Relaxed structures: In2Ga2STe3

In In2Ga2STe3, every Ga atom was replaced by Al or Fe. Each began in the structure of In2Ga2STe3, and the atoms and the lattice relaxed within its symmetry.

In2Ga2STe3 (P3m1), relaxed in rev-vdW-DF2 (VASP):
{"group": "P3m1", "cell": {"a": 4.114, "c": 16.931}, "sites": [["Ga", "1b", "1/3", "2/3", 0.1841], ["Ga", "1b", "1/3", "2/3", 0.3289], ["In", "1c", "2/3", "1/3", 0.6541], ["In", "1c", "2/3", "1/3", 0.8198], ["S", "1b", "1/3", "2/3", 0.5911], ["Te", "1b", "1/3", "2/3", 0.9098], ["Te", "1c", "2/3", "1/3", 0.1084], ["Te", "1c", "2/3", "1/3", 0.4038]]}

In2Al2STe3 (P3m1), relaxed in rev-vdW-DF2 (VASP):
{"group": "P3m1", "cell": {"a": 4.109, "c": 17.146}, "sites": [["Al", "1b", "1/3", "2/3", 0.1816], ["Al", "1b", "1/3", "2/3", 0.3313], ["In", "1c", "2/3", "1/3", 0.6553], ["In", "1c", "2/3", "1/3", 0.8189], ["S", "1b", "1/3", "2/3", 0.5929], ["Te", "1b", "1/3", "2/3", 0.9079], ["Te", "1c", "2/3", "1/3", 0.1063], ["Te", "1c", "2/3", "1/3", 0.4059]]}

In2Fe2STe3 (P3m1), spin-polarized, relaxed in rev-vdW-DF2 (VASP):
{"group": "P3m1", "cell": {"a": 4.097, "c": 15.637}, "sites": [["Fe", "1b", "1/3", "2/3", 0.1925], ["Fe", "1b", "1/3", "2/3", 0.3195], ["In", "1c", "2/3", "1/3", 0.6471], ["In", "1c", "2/3", "1/3", 0.8265], ["S", "1b", "1/3", "2/3", 0.5779], ["Te", "1b", "1/3", "2/3", 0.9248], ["Te", "1c", "2/3", "1/3", 0.1399], ["Te", "1c", "2/3", "1/3", 0.3719]]}

In2Al2STe3 (P3m1), held on the lattice of In2Ga2STe3, relaxed in r2SCAN+D3(BJ) (VASP):
{"group": "P3m1", "cell": {"a": 4.084, "c": 16.998}, "sites": [["Al", "1b", "1/3", "2/3", 0.1819], ["Al", "1b", "1/3", "2/3", 0.3318], ["In", "1c", "2/3", "1/3", 0.6548], ["In", "1c", "2/3", "1/3", 0.8182], ["S", "1b", "1/3", "2/3", 0.5937], ["Te", "1b", "1/3", "2/3", 0.9063], ["Te", "1c", "2/3", "1/3", 0.1079], ["Te", "1c", "2/3", "1/3", 0.4053]]}

In2Al2STe3 (P3m1), held on the lattice of In2Ga2STe3, relaxed in rev-vdW-DF2 (VASP):
{"group": "P3m1", "cell": {"a": 4.116, "c": 16.92}, "sites": [["Al", "1b", "1/3", "2/3", 0.1807], ["Al", "1b", "1/3", "2/3", 0.3321], ["In", "1c", "2/3", "1/3", 0.6544], ["In", "1c", "2/3", "1/3", 0.8197], ["S", "1b", "1/3", "2/3", 0.5917], ["Te", "1b", "1/3", "2/3", 0.9094], ["Te", "1c", "2/3", "1/3", 0.105], ["Te", "1c", "2/3", "1/3", 0.4071]]}
